Relaxed structures: Zr4RhGa

Films of Zr4RhGa with (100) faces were cut to different thicknesses. Each has the bulk's composition, and bare surfaces. The in-plane lattice was held at the bulk's, and all atoms relaxed.

The (100) surface of Zr4RhGa (I422), 6.6 Å film, relaxed in r2SCAN:
12
Lattice="6.6819 0 0 0 5.3505 0 0 0 18.4149" pbc="T T F"
Zr 5.517 1.427 6.818
Zr 1.165 3.923 6.818
Rh 3.341 2.675 7.234
Ga 3.341 0 7.464
Zr 1.093 1.296 8.638
Zr 5.589 4.055 8.638
Zr 4.434 1.379 9.777
Zr 2.248 3.971 9.777
Ga 0 2.675 10.951
Rh 0 0 11.181
Zr 2.176 1.248 11.597
Zr 4.506 4.103 11.597

The (100) surface of Zr4RhGa (I422), 6.6 Å film, relaxed in PBEsol:
12
Lattice="6.6277 0 0 0 5.2727 0 0 0 18.4149" pbc="T T F"
Zr 5.513 1.41 6.849
Zr 1.114 3.862 6.849
Rh 3.314 2.636 7.278
Ga 3.314 0 7.443
Zr 1.097 1.274 8.656
Zr 5.531 3.998 8.656
Zr 4.411 1.362 9.759
Zr 2.217 3.911 9.759
Ga 0 2.636 10.972
Rh 0 0 11.137
Zr 2.2 1.226 11.566
Zr 4.428 4.047 11.566

The (100) surface of Zr4RhGa (I422), 9.9 Å film, relaxed in r2SCAN:
18
Lattice="6.6819 0 0 0 5.3505 0 0 0 21.7288" pbc="T T F"
Zr 5.508 1.437 6.779
Zr 1.174 3.913 6.779
Rh 3.341 2.675 7.258
Ga 3.341 0 7.508
Zr 1.081 1.308 8.601
Zr 5.601 4.043 8.601
Zr 4.398 1.369 9.804
Zr 2.284 3.981 9.804
Rh 0 0 10.864
Ga 0 2.675 10.864
Zr 2.284 1.369 11.925
Zr 4.398 3.981 11.925
Zr 5.601 1.308 13.128
Zr 1.081 4.043 13.128
Ga 3.341 0 14.221
Rh 3.341 2.675 14.47
Zr 1.174 1.437 14.949
Zr 5.508 3.913 14.949

The (100) surface of Zr4RhGa (I422), 9.9 Å film, relaxed in PBEsol:
18
Lattice="6.6277 0 0 0 5.2727 0 0 0 21.7288" pbc="T T F"
Zr 5.503 1.429 6.833
Zr 1.125 3.844 6.833
Rh 3.314 2.636 7.314
Ga 3.314 0 7.499
Zr 1.085 1.277 8.634
Zr 5.543 3.996 8.634
Zr 4.349 1.347 9.809
Zr 2.278 3.926 9.809
Rh 0 0 10.864
Ga 0 2.636 10.864
Zr 2.278 1.347 11.92
Zr 4.349 3.926 11.92
Zr 5.543 1.277 13.095
Zr 1.085 3.996 13.095
Ga 3.314 0 14.23
Rh 3.314 2.636 14.414
Zr 1.125 1.429 14.896
Zr 5.503 3.844 14.896

The (100) surface of Zr4RhGa (I422), 13.3 Å film, relaxed in r2SCAN:
24
Lattice="6.6819 0 0 0 5.3505 0 0 0 25.0427" pbc="T T F"
Zr 5.512 1.431 6.762
Zr 1.17 3.92 6.762
Rh 3.341 2.675 7.238
Ga 3.341 0 7.48
Zr 1.074 1.315 8.59
Zr 5.608 4.035 8.59
Zr 4.412 1.364 9.761
Zr 2.27 3.986 9.761
Rh 0 0 10.938
Ga 0 2.675 10.869
Zr 2.275 1.324 11.883
Zr 4.407 4.027 11.883
Zr 5.616 1.352 13.16
Zr 1.066 3.999 13.16
Rh 3.341 2.675 14.105
Ga 3.341 0 14.173
Zr 1.071 1.311 15.282
Zr 5.611 4.039 15.282
Zr 4.415 1.36 16.453
Zr 2.267 3.991 16.453
Ga 0 2.675 17.563
Rh 0 0 17.804
Zr 2.171 1.245 18.28
Zr 4.511 4.106 18.28

The (100) surface of Zr4RhGa (I422), 13.3 Å film, relaxed in PBEsol:
24
Lattice="6.6277 0 0 0 5.2727 0 0 0 25.0427" pbc="T T F"
Zr 5.51 1.419 6.828
Zr 1.118 3.853 6.828
Rh 3.314 2.636 7.312
Ga 3.314 0 7.486
Zr 1.078 1.285 8.636
Zr 5.55 3.988 8.636
Zr 4.364 1.343 9.779
Zr 2.264 3.93 9.779
Rh 0 0 10.95
Ga 0 2.636 10.88
Zr 2.262 1.302 11.886
Zr 4.366 3.971 11.886
Zr 5.576 1.334 13.157
Zr 1.052 3.938 13.157
Rh 3.314 2.636 14.093
Ga 3.314 0 14.163
Zr 1.05 1.294 15.264
Zr 5.577 3.979 15.264
Zr 4.391 1.351 16.407
Zr 2.236 3.921 16.407
Ga 0 2.636 17.557
Rh 0 0 17.731
Zr 2.196 1.217 18.215
Zr 4.432 4.056 18.215

The (100) surface of Zr4RhGa (I422), 16.6 Å film, relaxed in r2SCAN:
30
Lattice="6.6819 0 0 0 5.3505 0 0 0 28.3566" pbc="T T F"
Zr 5.511 1.432 6.75
Zr 1.171 3.918 6.75
Rh 3.341 2.675 7.225
Ga 3.341 0 7.473
Zr 1.077 1.314 8.579
Zr 5.605 4.036 8.579
Zr 4.405 1.368 9.758
Zr 2.277 3.983 9.758
Ga 0 2.675 10.846
Rh 0 0 10.922
Zr 2.283 1.338 11.872
Zr 4.398 4.013 11.872
Zr 5.603 1.348 13.111
Zr 1.079 4.003 13.111
Ga 3.341 0 14.178
Rh 3.341 2.675 14.178
Zr 1.079 1.348 15.246
Zr 5.603 4.003 15.246
Zr 4.398 1.338 16.485
Zr 2.283 4.013 16.485
Rh 0 0 17.435
Ga 0 2.675 17.511
Zr 2.277 1.368 18.599
Zr 4.405 3.983 18.599
Zr 5.605 1.314 19.778
Zr 1.077 4.036 19.778
Ga 3.341 0 20.884
Rh 3.341 2.675 21.131
Zr 1.171 1.432 21.607
Zr 5.511 3.918 21.607

The (100) surface of Zr4RhGa (I422), 16.6 Å film, relaxed in PBEsol:
30
Lattice="6.6277 0 0 0 5.2727 0 0 0 28.3566" pbc="T T F"
Zr 5.507 1.422 6.829
Zr 1.121 3.85 6.829
Rh 3.314 2.636 7.318
Ga 3.314 0 7.494
Zr 1.077 1.283 8.638
Zr 5.551 3.99 8.638
Zr 4.359 1.345 9.79
Zr 2.268 3.927 9.79
Ga 0 2.636 10.872
Rh 0 0 10.95
Zr 2.271 1.315 11.887
Zr 4.357 3.957 11.887
Zr 5.561 1.329 13.123
Zr 1.067 3.944 13.123
Ga 3.314 0 14.178
Rh 3.314 2.636 14.178
Zr 1.067 1.329 15.234
Zr 5.561 3.944 15.234
Zr 4.357 1.315 16.47
Zr 2.271 3.957 16.47
Rh 0 0 17.406
Ga 0 2.636 17.485
Zr 2.268 1.345 18.567
Zr 4.359 3.927 18.567
Zr 5.551 1.283 19.718
Zr 1.077 3.99 19.718
Ga 3.314 0 20.863
Rh 3.314 2.636 21.038
Zr 1.121 1.422 21.528
Zr 5.507 3.85 21.528
